Relaxed structures: Ga5AlAs6

One point defect at a time was put into Ga5AlAs6: As-on-Ga antisite (site 3 of 5); Al-on-Ga antisite (site 3 of 5); Al interstitial. The perfect cell has 36 atoms. Its lattice was held, and the atoms relaxed.

A neutral As-on-Ga antisite (site 3 of 5) in Ga5AlAs6 (P3m1), 36-atom cell, relaxed in PBEsol (GPAW):
{"group": "P31m", "cell": {"a": 6.946, "c": 19.823}, "sites": [["Al", "3c", 0, 0.6683, 0.8337], ["As", "1a", 0, 0, 0.2005], ["As", "1a", 0, 0, 0.3334], ["As", "1a", 0, 0, 0.5416], ["As", "1a", 0, 0, 0.876], ["As", "2b", "1/3", "2/3", 0.2077], ["As", "2b", "1/3", "2/3", 0.5443], ["As", "2b", "1/3", "2/3", 0.8735], ["As", "3c", 0, 0.6527, 0.3786], ["As", "3c", 0, 0.6641, 0.04], ["As", "3c", 0, 0.668, 0.7094], ["Ga", "1a", 0, 0, 0.0006], ["Ga", "1a", 0, 0, 0.6661], ["Ga", "2b", "1/3", "2/3", 0.3321], ["Ga", "2b", "1/3", "2/3", 0.6684], ["Ga", "2b", "1/3", "2/3", 0.9974], ["Ga", "3c", 0, 0.6636, 0.1641], ["Ga", "3c", 0, 0.6636, 0.5025]]}

A neutral Al-on-Ga antisite (site 3 of 5) in Ga5AlAs6 (P3m1), 36-atom cell, relaxed in PBEsol (GPAW):
{"group": "P31m", "cell": {"a": 6.946, "c": 19.823}, "sites": [["Al", "1a", 0, 0, 0.3334], ["Al", "3c", 0, 0.6666, 0.8336], ["As", "1a", 0, 0, 0.2088], ["As", "1a", 0, 0, 0.5418], ["As", "1a", 0, 0, 0.8748], ["As", "2b", "1/3", "2/3", 0.2084], ["As", "2b", "1/3", "2/3", 0.5418], ["As", "2b", "1/3", "2/3", 0.8749], ["As", "3c", 0, 0.6667, 0.7089], ["As", "3c", 0, 0.6667, 0.0417], ["As", "3c", 0, 0.6671, 0.3751], ["Ga", "1a", 0, 0, 0.6664], ["Ga", "1a", 0, 0, 0.9996], ["Ga", "2b", "1/3", "2/3", 0.3332], ["Ga", "2b", "1/3", "2/3", 0.6664], ["Ga", "2b", "1/3", "2/3", 0.9996], ["Ga", "3c", 0, 0.6665, 0.4998], ["Ga", "3c", 0, 0.6669, 0.1664]]}

A neutral Al interstitial in Ga5AlAs6 (P3m1), 36-atom cell, relaxed in PBEsol (GPAW):
37
Lattice="6.0151 -3.4728 0 6.0151 3.4728 0 0 0 19.8233" pbc="T T T"
As 3.999 -2.255 2.427
As 8.031 -2.255 2.427
As 6.015 1.246 2.421
Al 6.015 -3.383 3.229
Al 4.031 0.06 3.211
Al 8 0.06 3.211
As 6.015 -3.339 5.705
As 4.117 0.014 5.682
As 7.913 0.014 5.682
Ga 2.144 1.137 6.509
Ga 9.886 1.137 6.509
Al 6.015 1.338 6.554
Ga 6.015 -1.113 7.757
As 2.072 1.188 9.055
As 9.958 1.188 9.055
As 6.015 1.308 9.065
Ga 6.015 -3.332 9.961
Ga 4.071 0.032 9.967
Ga 7.959 0.032 9.967
As 6.015 -3.401 12.409
As 4.021 0.057 12.416
As 8.009 0.057 12.416
Ga 4.006 -2.256 13.224
Ga 8.024 -2.256 13.224
Ga 6.015 1.224 13.228
As 4.008 -2.256 15.681
As 8.022 -2.256 15.681
As 6.015 1.224 15.683
Ga 6.015 -3.409 16.497
Ga 4.012 0.06 16.494
Ga 8.019 0.06 16.494
As 6.015 -3.403 18.961
As 4.012 0.065 18.959
As 8.018 0.065 18.959
Ga 4.007 -2.251 19.775
Ga 8.023 -2.251 19.775
Ga 6.015 1.227 19.772
